Computed properties of AlInGa2PSb3 (Pm)

This crystal was built from In2Ga2PSb3 (Amm2; itself made from InSb by substitution) by replacing 50% of the In by Al in an ordered pattern.

Structure relaxed by r2SCAN in the program VASP. Relaxed separately: PBEsol (VASP) and the machine-learned potential MACE-MPA-0.

Computing times, on virtual CPUs of a shared AMD EPYC server
Method | k-points | One run
r2SCAN (VASP) | 6×4×4 | not given
PBEsol (VASP) | 6×4×4 | not given
MS2 (GPAW) | 6×4×4 | 5.4 min on 8 CPUs
MACE-MPA-0 | n/a | under 1 s on 1 CPU
One run is the wall time to compute the 8-atom cell from scratch, at fixed geometry with those k-points, plus any analysis of its bands, orbitals and charges, which differs between methods.

The formation energy's elemental references include orthorhombic P. The hardness isn't simulated, but is estimated as 0.151 times the shear modulus, by Teter's empirical rule. In tests on known covalent crystals, that was typically within 20% of the measured hardness, and at times 50% off. It leaves out the hardening of real samples by alloying, dopants and other defects.

Formation energy (eV/atom): r2SCAN gives −0.239, PBEsol gives −0.111, MACE-MPA-0 gives −0.168
Volume per atom (Å³): r2SCAN gives 28.21, PBEsol gives 27.90, MACE-MPA-0 gives 28.92
Bulk modulus (GPa): PBEsol gives 54, MACE-MPA-0 gives 49
Vickers hardness estimate (GPa): PBEsol gives 4.1, MACE-MPA-0 gives 3.6

It has no band gap in r2SCAN.

At 0 K, r2SCAN finds no imaginary vibration at the zone centre. Its r2SCAN energy of mixing from In2Ga2PSb3 and Al2Ga2PSb3 in the Amm2 structure is +7 meV/atom.

The crystal is monoclinic, Pm (No. 6), with a = 7.448 Å, b = 4.294 Å, c = 7.485 Å, β = 109.5°. Its sites are P 1b (0.630, 1/2, 0.390); Ga 1a (0.002, 0, 0.001), 1a (0.512, 0, 0.490); Al 1b (0.975, 1/2, 0.489); In 1b (0.509, 1/2, 0.024); Sb 1a (0.634, 0, 0.866), 1a (0.124, 0, 0.373), 1b (0.114, 1/2, 0.868).